Relaxed structures: SrB2SnO6

In SrB2SnO6, every Sr atom was replaced by Mg, Ca, Ba or Pb. Each began in the structure of SrB2SnO6, and the atoms and the lattice relaxed within its symmetry.

MgB2SnO6 (R-3), relaxed in PW91 (VASP):
{"group": "R-3", "cell": {"a": 4.762, "c": 15.123}, "sites": [["B", "6c", 0, 0, 0.2478], ["Mg", "3a", 0, 0, 0], ["O", "18f", 0.0009, 0.7094, 0.2485], ["Sn", "3b", 0, 0, 0.5]]}

MgB2SnO6 (R-3), relaxed in LAK (VASP):
{"group": "R-3", "cell": {"a": 4.728, "c": 14.969}, "sites": [["B", "6c", 0, 0, 0.2486], ["Mg", "3a", 0, 0, 0], ["O", "18f", 0.0022, 0.709, 0.2487], ["Sn", "3b", 0, 0, 0.5]]}

CaB2SnO6 (R-3), relaxed in PBE (Quantum ESPRESSO):
{"group": "R-3", "cell": {"a": 4.905, "c": 16.321}, "sites": [["B", "6c", 0, 0, 0.2392], ["Ca", "3a", 0, 0, 0], ["O", "18f", 0.0273, 0.7329, 0.2419], ["Sn", "3b", 0, 0, 0.5]]}

CaB2SnO6 (R-3), relaxed in PW91 (VASP):
{"group": "R-3", "cell": {"a": 4.911, "c": 16.294}, "sites": [["B", "6c", 0, 0, 0.2394], ["Ca", "3a", 0, 0, 0], ["O", "18f", 0.0267, 0.2944, 0.2421], ["Sn", "3b", 0, 0, 0.5]]}

CaB2SnO6 (R-3), relaxed in LAK (VASP):
{"group": "R-3", "cell": {"a": 4.89, "c": 16.101}, "sites": [["B", "6c", 0, 0, 0.2402], ["Ca", "3a", 0, 0, 0], ["O", "18f", 0.0304, 0.7342, 0.2422], ["Sn", "3b", 0, 0, 0.5]]}

BaB2SnO6 (R-3), relaxed in PBE (Quantum ESPRESSO):
{"group": "R-3", "cell": {"a": 5.062, "c": 17.905}, "sites": [["B", "6c", 0, 0, 0.2311], ["Ba", "3a", 0, 0, 0], ["O", "18f", 0.0356, 0.4289, 0.9019], ["Sn", "3b", 0, 0, 0.5]]}

BaB2SnO6 (R-3), relaxed in PW91 (VASP):
{"group": "R-3", "cell": {"a": 5.072, "c": 17.88}, "sites": [["B", "6c", 0, 0, 0.2312], ["Ba", "3a", 0, 0, 0], ["O", "18f", 0.0354, 0.6066, 0.9021], ["Sn", "3b", 0, 0, 0.5]]}

BaB2SnO6 (R-3), relaxed in LAK (VASP):
{"group": "R-3", "cell": {"a": 5.067, "c": 17.654}, "sites": [["B", "6c", 0, 0, 0.2318], ["Ba", "3a", 0, 0, 0], ["O", "18f", 0.0331, 0.4367, 0.9023], ["Sn", "3b", 0, 0, 0.5]]}

PbB2SnO6 (R-3), relaxed in r2SCAN (VASP):
{"group": "R-3", "cell": {"a": 4.988, "c": 16.904}, "sites": [["B", "6c", 0, 0, 0.235], ["O", "18f", 0.0356, 0.6164, 0.9046], ["Pb", "3a", 0, 0, 0], ["Sn", "3b", 0, 0, 0.5]]}

PbB2SnO6 (R-3), relaxed in PW91 (VASP):
{"group": "R-3", "cell": {"a": 5.017, "c": 17.115}, "sites": [["B", "6c", 0, 0, 0.2348], ["O", "18f", 0.0372, 0.4164, 0.9047], ["Pb", "3a", 0, 0, 0], ["Sn", "3b", 0, 0, 0.5]]}

BaB2SnO6 (R-3), held on the lattice of SrB2SnO6, relaxed in r2SCAN (VASP):
{"group": "R-3", "cell": {"a": 4.961, "c": 16.845}, "sites": [["B", "6c", 0, 0, 0.2344], ["Ba", "3a", 0, 0, 0], ["O", "18f", 0.0311, 0.4326, 0.9049], ["Sn", "3b", 0, 0, 0.5]]}

BaB2SnO6 (R-3), held on the lattice of SrB2SnO6, relaxed in PBE (Quantum ESPRESSO):
{"group": "R-3", "cell": {"a": 4.984, "c": 17.071}, "sites": [["B", "6c", 0, 0, 0.2335], ["Ba", "3a", 0, 0, 0], ["O", "18f", 0.0332, 0.605, 0.9044], ["Sn", "3b", 0, 0, 0.5]]}

BaB2SnO6 (R-3), held on the lattice of SrB2SnO6, relaxed in PW91 (VASP):
{"group": "R-3", "cell": {"a": 4.996, "c": 17.078}, "sites": [["B", "6c", 0, 0, 0.2336], ["Ba", "3a", 0, 0, 0], ["O", "18f", 0.0334, 0.4278, 0.9044], ["Sn", "3b", 0, 0, 0.5]]}

BaB2SnO6 (R-3), held on the lattice of SrB2SnO6, relaxed in LAK (VASP):
{"group": "R-3", "cell": {"a": 4.979, "c": 16.873}, "sites": [["B", "6c", 0, 0, 0.2347], ["Ba", "3a", 0, 0, 0], ["O", "18f", 0.0305, 0.4362, 0.905], ["Sn", "3b", 0, 0, 0.5]]}
